Computed properties of MoIrCoNi (Pmmm)

This crystal was modelled from NbRuCoNi (Pmmm; itself made from NbCo3 by substitution) by replacing Ru by Ir, then replacing Nb by Mo.

Method
The geometry is from PBEsol (VASP, 450 eV cutoff) under symmetry constraints. Values from the machine-learned potential SevenNet-l3i5 and LDA (GPAW) follow a separate relaxation.

Computing times, on virtual CPUs of a shared server
Method | k-points | One run
PBEsol (VASP) | 9×10×9 | not given
LDA (GPAW) | 9×10×9 | 2 min on 6 CPUs
TPSS (VASP) | 9×10×9 | not given
SevenNet-l3i5 | n/a | under 1 s on 1 CPU
One run is the wall time to compute the 4-atom cell from scratch, at fixed geometry with those k-points, plus any analysis of its bands, orbitals and charges, which differs between methods.

The density of states is a broadened average over interpolated bands, and can be 20% or more from the value at the Fermi level itself. The properties listed below are for a state with no moment on Co or Ni. The Fermi velocity is from interpolated bands, which at times puts it 10 to 20% too low.

Properties
Property | PBEsol | SevenNet-l3i5 | LDA
Formation energy (eV/atom) | −0.098 | −0.081 | −0.120
Volume per atom (Å³) | 12.38 | 12.84 | 12.08
Bulk modulus (GPa) | n/a | 264 | n/a
Density of states at E_F (states/eV per atom) | 1.09 | n/a | 1.07
Highest phonon at Γ (cm⁻¹) | 241 | 253 | n/a
Mean Fermi velocity (10⁵ m/s) | 2.4 | n/a | 2.4

It has no band gap in PBEsol, and the states at the Fermi level are mainly Co d, Mo d and Ni d.

Stability
At 0 K, PBEsol finds no imaginary vibration at the zone centre, though SevenNet-l3i5 finds it unstable, with imaginary vibration in a supercell of 32 atoms (down to 72i cm⁻¹).

Structure
The crystal is orthorhombic (Pmmm). Its primitive cell in extended XYZ format, in Å:
4
Lattice="3.7517 0 0 0 3.6318 0 0 0 3.6338" pbc="T T T"
Co 0 1.816 1.817
Ni 1.876 0 1.817
Mo 0 0 0
Ir 1.876 1.816 0